Rh5Sn (Cmmm)

The starting structure is a calculated one from the Alexandria database (agm001192946).

The geometry is from r2SCAN (VASP, 450 eV cutoff) under symmetry constraints. Values from the machine-learned potential PET-OMat-S follow a separate relaxation.

Computing times, on virtual CPUs of a shared AMD EPYC server
Method | k-points | One run
r2SCAN (VASP) | 10×10×10 | not given
r2SCAN (GPAW) | 10×10×10 | 7.7 min on 8 CPUs
PET-OMat-S | n/a | under 1 s on 1 CPU
One run is the wall time to compute the 6-atom cell from scratch, at fixed geometry with those k-points, plus any analysis of its bands, orbitals and charges, which differs between methods.

The density of states is a broadened average over interpolated bands, and can be 20% or more from the value at the Fermi level itself.

data_Rh5Sn
_symmetry_space_group_name_H-M 'Cmmm'
_symmetry_Int_Tables_number 65
_cell_length_a 3.878
_cell_length_b 11.663
_cell_length_c 3.897
_cell_angle_alpha 90
_cell_angle_beta 90
_cell_angle_gamma 90
loop_
_atom_site_label
_atom_site_fract_x
_atom_site_fract_y
_atom_site_fract_z
Rh1 0 0 0
Rh2 0 0.328 0
Rh3 0 0.1697 0.5
Sn1 0 0.5 0.5

Formation energy (eV/atom): r2SCAN gives −0.154, PET-OMat-S gives −0.155
Volume per atom (Å³): r2SCAN gives 14.69, PET-OMat-S gives 15.02
Bulk modulus (GPa): PET-OMat-S gives 214
Density of states within 0.4 eV of E_F (states/eV per atom): r2SCAN gives 1.14

It has no band gap in r2SCAN, and the states at the Fermi level are mainly Rh d.

At 0 K, PET-OMat-S finds no imaginary vibration in a supercell of 48 atoms.